Relaxed structures: GaSb

In GaSb, every Ga atom was replaced by B or Al. Each began in the structure of GaSb, and the atoms and the lattice relaxed within its symmetry.

GaSb (P42/mnm), relaxed in HSE06 (our DFT code):
{"group": "P4_2/mnm", "cell": {"a": 7.505, "c": 4.345}, "sites": [["Ga", "4f", 0.1754, 0.1754, 0], ["Sb", "4g", 0.1822, 0.8178, 0]]}

GaSb (P42/mnm), relaxed in HISS (our DFT code):
{"group": "P4_2/mnm", "cell": {"a": 7.453, "c": 4.311}, "sites": [["Ga", "4f", 0.1756, 0.1756, 0], ["Sb", "4g", 0.1821, 0.8179, 0]]}

GaSb (P42/mnm), relaxed in optB88-vdW (CP2K):
{"group": "P4_2/mnm", "cell": {"a": 7.625, "c": 4.441}, "sites": [["Ga", "4f", 0.1773, 0.1773, 0], ["Sb", "4g", 0.1816, 0.8184, 0]]}

BSb (P42/mnm), relaxed in HISS (our DFT code):
{"group": "P4_2/mnm", "cell": {"a": 6.359, "c": 3.671}, "sites": [["B", "4f", 0.1774, 0.1774, 0], ["Sb", "4g", 0.1813, 0.8187, 0]]}

BSb (P42/mnm), relaxed in optB88-vdW (CP2K):
{"group": "P4_2/mnm", "cell": {"a": 6.496, "c": 3.746}, "sites": [["B", "4f", 0.1764, 0.1764, 0], ["Sb", "4g", 0.1824, 0.8176, 0]]}

AlSb (P42/mnm), relaxed in HISS (our DFT code):
{"group": "P4_2/mnm", "cell": {"a": 7.488, "c": 4.357}, "sites": [["Al", "4f", 0.173, 0.173, 0], ["Sb", "4g", 0.185, 0.815, 0]]}

AlSb (P42/mnm), relaxed in optB88-vdW (CP2K):
{"group": "P4_2/mnm", "cell": {"a": 7.581, "c": 4.425}, "sites": [["Al", "4f", 0.1736, 0.1736, 0], ["Sb", "4g", 0.1848, 0.8152, 0]]}

AlSb (P42/mnm), held on the lattice of GaSb, relaxed in HSE06 (our DFT code):
{"group": "P4_2/mnm", "cell": {"a": 7.505, "c": 4.345}, "sites": [["Al", "4f", 0.1726, 0.1726, 0], ["Sb", "4g", 0.1848, 0.8152, 0]]}

AlSb (P42/mnm), held on the lattice of GaSb, relaxed in PBEsol (our DFT code):
{"group": "P4_2/mnm", "cell": {"a": 7.467, "c": 4.328}, "sites": [["Al", "4f", 0.172, 0.172, 0], ["Sb", "4g", 0.1856, 0.8144, 0]]}

AlSb (P42/mnm), held on the lattice of GaSb, relaxed in r2SCAN (our DFT code):
{"group": "P4_2/mnm", "cell": {"a": 7.494, "c": 4.342}, "sites": [["Al", "4f", 0.1721, 0.1721, 0], ["Sb", "4g", 0.1857, 0.8143, 0]]}

AlSb (P42/mnm), held on the lattice of GaSb, relaxed in HISS (our DFT code):
{"group": "P4_2/mnm", "cell": {"a": 7.454, "c": 4.31}, "sites": [["Al", "4f", 0.1728, 0.1728, 0], ["Sb", "4g", 0.1849, 0.8151, 0]]}

AlSb (P42/mnm), held on the lattice of GaSb, relaxed in optB88-vdW (CP2K):
{"group": "P4_2/mnm", "cell": {"a": 7.625, "c": 4.441}, "sites": [["Al", "4f", 0.1737, 0.1737, 0], ["Sb", "4g", 0.1844, 0.8156, 0]]}
